Relaxed structures: Sr2Pt5Ag5

In Sr2Pt5Ag5, one Pt atom in 10 (next to 5 Ag and 3 Pt) was replaced by Al, Ni or Au. All runs used one cell of 24 atoms, in which the atoms and the lattice relaxed.

Sr2Pt5Ag5 (Pmmm), relaxed in r2SCAN:
{"group": "Pmmm", "cell": {"a": 4.515, "b": 5.516, "c": 9.545}, "sites": [["Ag", "1f", 0.5, 0.5, 0], ["Ag", "2q", 0, 0, 0.3325], ["Ag", "2r", 0, 0.5, 0.1716], ["Pt", "1d", 0.5, 0, 0.5], ["Pt", "4v", 0.5, 0.2523, 0.2557], ["Sr", "1a", 0, 0, 0], ["Sr", "1g", 0, 0.5, 0.5]]}

Sr2Pt5Ag5 (Pmmm), relaxed in PBEsol:
{"group": "Pmmm", "cell": {"a": 4.487, "b": 5.46, "c": 9.461}, "sites": [["Ag", "1f", 0.5, 0.5, 0], ["Ag", "2q", 0, 0, 0.3325], ["Ag", "2r", 0, 0.5, 0.1718], ["Pt", "1d", 0.5, 0, 0.5], ["Pt", "4v", 0.5, 0.2523, 0.2555], ["Sr", "1a", 0, 0, 0], ["Sr", "1g", 0, 0.5, 0.5]]}

Al substituting for Pt (next to 5 Ag and 3 Pt) in Sr2Pt5Ag5 (Pmmm), 1 in 10, relaxed in r2SCAN:
24
Lattice="-4.5185 5.4641 0.0452 -4.5185 -5.4641 -0.0452 4.5185 0.0781 9.6184" pbc="T T T"
Ag -6.778 2.607 0.057
Ag -4.527 -2.758 1.651
Ag -4.51 2.706 1.697
Pt -6.778 -1.216 2.327
Pt -2.259 1.4 2.438
Al -2.259 -4.064 2.55
Pt -2.259 -1.514 2.536
Ag -4.496 0.041 3.164
Ag -0.023 0.041 3.164
Pt -2.259 -5.273 4.731
Pt -2.259 0.04 4.794
Sr -4.364 2.805 4.878
Sr -0.154 2.805 4.878
Ag -4.521 0.06 6.391
Ag 0.002 0.06 6.391
Pt -2.259 -4.028 7.144
Pt -2.259 -1.319 7.133
Pt 2.259 -1.297 7.201
Pt -2.259 1.426 7.18
Ag 0 -2.679 7.952
Ag -0.001 2.785 7.998
Ag -2.259 -2.616 9.586
Sr 0.133 0.038 9.552
Sr 4.386 0.038 9.552

Al substituting for Pt (next to 5 Ag and 3 Pt) in Sr2Pt5Ag5 (Pmmm), 1 in 10, relaxed in PBEsol:
24
Lattice="-4.4857 5.4147 0.0457 -4.4857 -5.4147 -0.0457 4.4857 0.079 9.5318" pbc="T T T"
Ag -6.729 2.586 0.054
Ag -4.49 -2.73 1.635
Ag -4.482 2.685 1.681
Pt -6.729 -1.231 2.326
Pt -2.243 1.384 2.412
Al -2.243 -4.02 2.511
Pt -2.243 -1.466 2.487
Ag -4.471 0.042 3.141
Ag -0.015 0.042 3.141
Pt -2.243 -5.243 4.693
Pt -2.243 0.043 4.751
Sr -4.333 2.781 4.833
Sr -0.153 2.781 4.833
Ag -4.487 0.061 6.336
Ag 0.002 0.061 6.336
Pt -2.243 -3.991 7.08
Pt -2.243 -1.306 7.072
Pt 2.243 -1.289 7.128
Pt -2.243 1.412 7.119
Ag 0 -2.654 7.88
Ag 0 2.761 7.926
Ag -2.243 -2.591 9.501
Sr 0.14 0.039 9.472
Sr 4.346 0.039 9.472

Ni substituting for Pt (next to 5 Ag and 3 Pt) in Sr2Pt5Ag5 (Pmmm), 1 in 10, relaxed in r2SCAN:
24
Lattice="-4.5023 5.4672 0.0419 -4.5023 -5.4672 -0.0419 4.5023 0.0723 9.5458" pbc="T T T"
Ag -6.754 -2.713 -0.01
Ag -6.754 2.64 0.065
Ag -4.469 -2.781 1.653
Ag -4.535 2.686 1.695
Pt -6.754 -1.303 2.397
Pt -2.251 1.403 2.438
Ni -2.251 -4.051 2.474
Pt -2.251 -1.42 2.464
Ag -4.529 0.08 3.129
Ag 0.026 0.08 3.129
Pt -2.251 -5.351 4.691
Sr 0.035 -2.661 4.762
Pt -2.251 0.034 4.755
Sr -0.035 2.807 4.804
Ag -4.506 0.059 6.348
Ag 0.003 0.059 6.348
Pt -2.251 -4.033 7.079
Pt -2.251 -1.325 7.094
Pt -2.251 1.427 7.114
Pt -2.251 4.147 7.149
Ag 0.004 -2.689 7.898
Ag -0.004 2.778 7.94
Sr 0.074 0.029 9.524
Sr 4.429 0.029 9.524

Ni substituting for Pt (next to 5 Ag and 3 Pt) in Sr2Pt5Ag5 (Pmmm), 1 in 10, relaxed in PBEsol:
24
Lattice="-4.4746 5.4125 0.0385 -4.4746 -5.4125 -0.0385 4.4746 0.0663 9.4591" pbc="T T T"
Ag -6.712 -2.689 -0.009
Ag -6.712 2.623 0.06
Ag -4.443 -2.748 1.638
Ag -4.506 2.665 1.677
Ni -2.237 -4.01 2.448
Pt -2.237 -1.399 2.434
Pt -6.712 -1.298 2.381
Pt -2.237 1.389 2.417
Ag -4.5 0.073 3.104
Ag 0.025 0.073 3.104
Pt -2.237 -5.309 4.654
Sr 0.03 -2.641 4.72
Pt -2.237 0.03 4.714
Sr -0.03 2.772 4.758
Ag -4.478 0.054 6.293
Ag 0.003 0.054 6.293
Pt -2.237 -3.997 7.018
Pt -2.237 -1.316 7.032
Pt -2.237 1.409 7.049
Pt -2.237 4.099 7.076
Ag 0.004 -2.665 7.827
Ag -0.004 2.747 7.865
Sr 0.065 0.028 9.44
Sr 4.41 0.028 9.44

Au substituting for Pt (next to 5 Ag and 3 Pt) in Sr2Pt5Ag5 (Pmmm), 1 in 10, relaxed in r2SCAN:
24
Lattice="-4.5139 5.5355 -0.0074 -4.5139 -5.5355 0.0074 4.5139 -0.0128 9.5889" pbc="T T T"
Ag -6.771 -2.723 0.003
Ag -4.518 -2.741 1.642
Ag -4.51 2.795 1.634
Pt -2.257 -1.346 2.373
Pt -2.257 1.393 2.435
Au -2.257 -4.144 2.456
Pt -2.257 4.097 2.498
Ag -4.513 -0.029 3.204
Ag -0.001 -0.029 3.204
Pt -2.257 -0.006 4.785
Sr -4.439 2.754 4.815
Sr -0.075 2.754 4.815
Pt -2.257 5.481 4.818
Ag -4.509 -0.01 6.398
Ag -0.005 -0.01 6.398
Pt -2.257 -1.411 7.121
Pt -2.257 1.377 7.144
Pt -2.257 -4.152 7.158
Pt -2.257 4.134 7.161
Ag -0.006 -2.777 7.948
Ag 0.006 2.759 7.94
Sr 0.123 -0.006 9.559
Sr 4.391 -0.006 9.559
Ag -2.257 2.747 9.57

Au substituting for Pt (next to 5 Ag and 3 Pt) in Sr2Pt5Ag5 (Pmmm), 1 in 10, relaxed in PBEsol:
24
Lattice="-4.486 5.4792 -0.0069 -4.486 -5.4792 0.0069 4.486 -0.012 9.4969" pbc="T T T"
Ag -4.49 -2.714 1.626
Ag -4.482 2.765 1.619
Au -2.243 -4.102 2.427
Pt -2.243 -1.337 2.359
Pt -2.243 1.38 2.414
Pt -2.243 4.058 2.468
Ag -4.486 -0.027 3.173
Ag -0.001 -0.027 3.173
Pt -2.243 -0.006 4.74
Sr -4.42 2.727 4.767
Sr -0.066 2.727 4.767
Pt -2.243 5.427 4.77
Ag -4.482 -0.009 6.339
Ag -0.004 -0.009 6.339
Pt -2.243 -4.107 7.087
Pt -2.243 -1.396 7.054
Pt -2.243 1.365 7.075
Pt -2.243 4.091 7.089
Ag -0.005 -2.748 7.87
Ag 0.005 2.732 7.864
Ag -2.243 -2.714 9.499
Sr 0.108 -0.005 9.472
Sr 4.378 -0.005 9.472
Ag -2.243 2.726 9.479
